Relaxed structures: CoPdNi4

Films of CoPdNi4 with (11-20) faces were cut to different thicknesses. Each has the bulk's composition, and bare surfaces. The in-plane lattice was held at the bulk's, and all atoms relaxed.

The (11-20) surface of CoPdNi4 (P3m1), 3.8 Å film, spin-polarized, relaxed in PBEsol:
18
Lattice="12.1975 0 0 0 4.3763 0 0 0 15.5267" pbc="T T F"
Pd 6.098 2.174 6.367
Ni 3.949 0.681 6.63
Ni 12.181 2.203 6.636
Ni 2.011 3.621 6.644
Ni 8.261 3.686 6.619
Co 10.19 0.762 6.667
Ni 12.19 0.027 7.763
Ni 1.98 1.444 7.763
Ni 8.202 1.502 7.763
Ni 4.005 2.852 7.763
Co 10.21 2.949 7.763
Pd 6.105 4.359 7.763
Ni 3.949 0.681 8.897
Co 10.19 0.762 8.86
Ni 12.181 2.203 8.891
Ni 2.011 3.621 8.882
Ni 8.261 3.686 8.908
Pd 6.098 2.174 9.159

The (11-20) surface of CoPdNi4 (P3m1), 5.1 Å film, spin-polarized, relaxed in PBEsol:
24
Lattice="12.1975 0 0 0 4.3763 0 0 0 16.7901" pbc="T T F"
Pd 6.095 2.186 6.288
Ni 3.947 0.679 6.678
Co 10.206 0.749 6.736
Ni 12.178 2.183 6.705
Ni 1.998 3.627 6.691
Ni 8.266 3.705 6.675
Ni 0.005 0.009 7.714
Ni 2.001 1.445 7.744
Ni 8.206 1.518 7.687
Ni 3.989 2.848 7.711
Co 10.195 2.938 7.738
Pd 6.1 4.372 7.696
Ni 2.001 3.633 9.046
Ni 3.989 0.659 9.079
Co 10.195 0.75 9.052
Ni 0.005 2.197 9.076
Pd 6.1 2.184 9.095
Ni 8.206 3.706 9.103
Ni 1.998 1.438 10.099
Ni 8.266 1.517 10.116
Ni 3.947 2.867 10.112
Co 10.206 2.937 10.054
Ni 12.178 4.371 10.085
Pd 6.095 4.374 10.502

The (11-20) surface of CoPdNi4 (P3m1), 6.3 Å film, spin-polarized, relaxed in PBEsol:
30
Lattice="12.1975 0 0 0 4.3763 0 0 0 18.0535" pbc="T T F"
Pd 6.099 2.182 6.265
Ni 3.925 0.701 6.664
Co 10.219 0.743 6.728
Ni 12.182 2.195 6.706
Ni 1.984 3.638 6.702
Ni 8.287 3.67 6.661
Pd 6.1 4.369 7.616
Ni 8.218 1.484 7.716
Ni 3.987 2.876 7.72
Ni 12.194 0.016 7.772
Ni 1.99 1.453 7.776
Co 10.206 2.931 7.785
Ni 3.972 0.697 9.027
Co 10.166 0.754 9.027
Pd 6.093 2.182 9.027
Ni 12.193 2.199 9.027
Ni 2.027 3.624 9.027
Ni 8.224 3.674 9.027
Ni 12.194 0.016 10.282
Ni 1.99 1.453 10.277
Ni 8.218 1.484 10.337
Ni 3.987 2.876 10.333
Co 10.206 2.931 10.269
Pd 6.1 4.369 10.438
Co 10.219 0.743 11.325
Ni 12.182 2.195 11.347
Ni 3.925 0.701 11.389
Ni 1.984 3.638 11.351
Ni 8.287 3.67 11.392
Pd 6.099 2.182 11.789

The (11-20) surface of CoPdNi4 (P3m1), 7.6 Å film, spin-polarized, relaxed in PBEsol:
36
Lattice="12.1975 0 0 0 4.3763 0 0 0 19.3169" pbc="T T F"
Pd 6.112 2.184 6.217
Ni 3.917 0.717 6.675
Ni 12.189 2.187 6.737
Ni 1.981 3.645 6.725
Ni 8.29 3.665 6.661
Co 10.221 0.735 6.76
Pd 6.099 4.371 7.579
Ni 8.229 1.485 7.745
Ni 3.978 2.884 7.745
Ni 12.191 0.007 7.812
Ni 1.987 1.458 7.816
Co 10.209 2.928 7.79
Ni 3.971 0.695 9.037
Pd 6.094 2.184 8.96
Ni 8.23 3.677 9.038
Co 10.182 0.749 9.062
Ni 12.186 2.189 9.067
Ni 2.009 3.627 9.052
Ni 12.186 0.001 10.249
Ni 2.009 1.439 10.265
Ni 8.23 1.489 10.279
Ni 3.971 2.883 10.28
Co 10.182 2.937 10.255
Pd 6.094 4.372 10.357
Co 10.209 0.74 11.527
Ni 12.191 2.195 11.504
Ni 1.987 3.646 11.501
Ni 3.978 0.695 11.571
Ni 8.229 3.673 11.571
Pd 6.099 2.183 11.738
Ni 1.981 1.457 12.592
Ni 3.917 2.905 12.642
Co 10.221 2.923 12.557
Ni 12.189 4.376 12.58
Ni 8.29 1.476 12.656
Pd 6.112 4.372 13.1
